Relaxed structures: CrOCl

In a sheet of CrOCl, every Cr atom was replaced by Ti or Ni. Each began in the structure of CrOCl, and the atoms and the in-plane lattice relaxed within its symmetry.

A sheet of TiOCl, unstable to distortion according to a learned potential, relaxed in LDA (VASP):
6
Lattice="3.9478 0 0 0 3.1723 0 0 0 18.3797" pbc="T T F"
Cl 0 1.586 6.744
Ti 0 0 8.512
O 1.974 0 8.587
O 0 1.586 9.793
Ti 1.974 1.586 9.867
Cl 1.974 0 11.636

A sheet of NiOCl, relaxed in LDA (VASP):
6
Lattice="3.6905 0 0 0 3.0316 0 0 0 17.9264" pbc="T T F"
Cl 0 1.516 6.548
Ni 0 0 8.12
O 1.845 0 8.561
O 0 1.516 9.365
Ni 1.845 1.516 9.807
Cl 1.845 0 11.379

A sheet of NiOCl, held on the lattice of CrOCl, relaxed in LDA (VASP):
6
Lattice="3.7892 0 0 0 3.1216 0 0 0 18.0734" pbc="T T F"
Cl 0 1.561 6.691
Ni 0 0 8.225
O 1.895 0 8.644
O 0 1.561 9.43
Ni 1.895 1.561 9.848
Cl 1.895 0 11.383
